Relaxed structures: Zr3Pt3ZnAl2

Films of Zr3Pt3ZnAl2 with (010) faces were cut to different thicknesses. Each has the bulk's composition, and bare surfaces. Indices refer to the conventional cell of the ordered crystal (Amm2). On the hexagonal axes of the simpler crystal in which Al and Zn aren't told apart, (010) is of the type {10-10}. The in-plane lattice was held at the bulk's, and all atoms relaxed.

Zr3Pt3ZnAl2 (Amm2), relaxed in PBEsol:
{"group": "Amm2", "cell": {"a": 3.583, "b": 12.19, "c": 7.129}, "sites": [["Al", "4e", 0.5, 0.1279, 0.7242], ["Pt", "2a", 0, 0, 0.5987], ["Pt", "4e", 0.5, 0.1701, 0.0883], ["Zn", "2b", 0.5, 0, 0.3274], ["Zr", "2a", 0, 0, 0.0035], ["Zr", "4d", 0, 0.1974, 0.3898]]}

The (010) surface of Zr3Pt3ZnAl2 (Amm2), 6.1 Å film, relaxed in r2SCAN:
9
Lattice="7.1528 0 0 0 3.6352 0 0 0 17.8132" pbc="T T F"
Zr 0.844 0 6.66
Pt 2.921 1.818 6.988
Al 5.538 1.818 7.253
Zr 3.594 0 8.907
Pt 6.437 0 8.907
Zn 1.161 1.818 8.907
Al 5.538 1.818 10.56
Pt 2.921 1.818 10.825
Zr 0.844 0 11.153

The (010) surface of Zr3Pt3ZnAl2 (Amm2), 6.1 Å film, relaxed in PBEsol:
9
Lattice="7.1295 0 0 0 3.5834 0 0 0 17.8132" pbc="T T F"
Zr 0.858 0 6.669
Pt 2.913 1.792 6.98
Al 5.512 1.792 7.238
Zr 3.565 0 8.907
Pt 6.407 0 8.907
Zn 1.162 1.792 8.907
Al 5.512 1.792 10.575
Pt 2.913 1.792 10.833
Zr 0.858 0 11.144

The (010) surface of Zr3Pt3ZnAl2 (Amm2), 12.2 Å film, relaxed in r2SCAN:
18
Lattice="7.1528 0 0 0 3.6352 0 0 0 23.908" pbc="T T F"
Zr 0.808 0 6.687
Pt 2.891 1.818 6.974
Al 5.51 1.818 7.194
Zr 3.583 0 8.868
Pt 6.441 0 8.911
Zn 1.196 1.818 8.998
Al 5.583 1.818 10.454
Pt 2.973 1.818 10.966
Zr 0.815 0 11.366
Zr 4.391 0 12.542
Pt 6.549 1.818 12.942
Al 2.007 1.818 13.455
Zn 4.772 1.818 14.91
Zr 0.006 0 15.04
Pt 2.864 0 14.997
Al 1.934 1.818 16.714
Pt 6.467 1.818 16.934
Zr 4.384 0 17.221

The (010) surface of Zr3Pt3ZnAl2 (Amm2), 12.2 Å film, relaxed in PBEsol:
18
Lattice="7.1295 0 0 0 3.5834 0 0 0 23.908" pbc="T T F"
Zr 0.834 0 6.701
Pt 2.892 1.792 6.973
Al 5.495 1.792 7.184
Zr 3.568 0 8.875
Pt 6.42 0 8.906
Zn 1.204 1.792 8.996
Al 5.546 1.792 10.468
Pt 2.95 1.792 10.971
Zr 0.794 0 11.346
Zr 4.359 0 12.562
Pt 6.514 1.792 12.937
Al 1.981 1.792 13.44
Zn 4.768 1.792 14.912
Zr 0.003 0 15.034
Pt 2.855 0 15.002
Al 1.93 1.792 16.724
Pt 6.456 1.792 16.935
Zr 4.399 0 17.208

The (010) surface of Zr3Pt3ZnAl2 (Amm2), 18.3 Å film, relaxed in r2SCAN:
27
Lattice="7.1528 0 0 0 3.6352 0 0 0 30.0029" pbc="T T F"
Zr 0.796 0 6.679
Pt 2.881 1.818 6.969
Al 5.498 1.818 7.192
Zr 3.569 0 8.865
Pt 6.427 0 8.903
Zn 1.186 1.818 8.988
Al 5.563 1.818 10.449
Pt 2.957 1.818 10.969
Zr 0.804 0 11.345
Zr 4.397 0 12.564
Pt 6.548 1.818 12.931
Al 2.014 1.818 13.454
Pt 2.89 0 15.001
Zr 7.141 0 15.001
Zn 4.813 1.818 15.001
Al 2.014 1.818 16.549
Pt 6.548 1.818 17.072
Zr 4.397 0 17.439
Zr 0.804 0 18.658
Pt 2.957 1.818 19.034
Al 5.563 1.818 19.554
Zn 1.186 1.818 21.015
Zr 3.569 0 21.137
Pt 6.427 0 21.1
Al 5.498 1.818 22.811
Pt 2.881 1.818 23.034
Zr 0.796 0 23.324

The (010) surface of Zr3Pt3ZnAl2 (Amm2), 18.3 Å film, relaxed in PBEsol:
27
Lattice="7.1295 0 0 0 3.5834 0 0 0 30.0029" pbc="T T F"
Zr 0.826 0 6.695
Pt 2.884 1.792 6.974
Al 5.485 1.792 7.19
Zr 3.56 0 8.877
Pt 6.413 0 8.904
Zn 1.199 1.792 8.993
Al 5.532 1.792 10.468
Pt 2.94 1.792 10.976
Zr 0.786 0 11.335
Zr 4.368 0 12.586
Pt 6.514 1.792 12.933
Al 1.989 1.792 13.442
Pt 2.878 0 15.001
Zr 7.12 0 15.001
Zn 4.806 1.792 15.001
Al 1.989 1.792 16.56
Pt 6.514 1.792 17.07
Zr 4.368 0 17.417
Zr 0.786 0 18.668
Pt 2.94 1.792 19.026
Al 5.532 1.792 19.535
Zn 1.199 1.792 21.01
Zr 3.56 0 21.126
Pt 6.413 0 21.099
Al 5.485 1.792 22.812
Pt 2.884 1.792 23.029
Zr 0.826 0 23.308
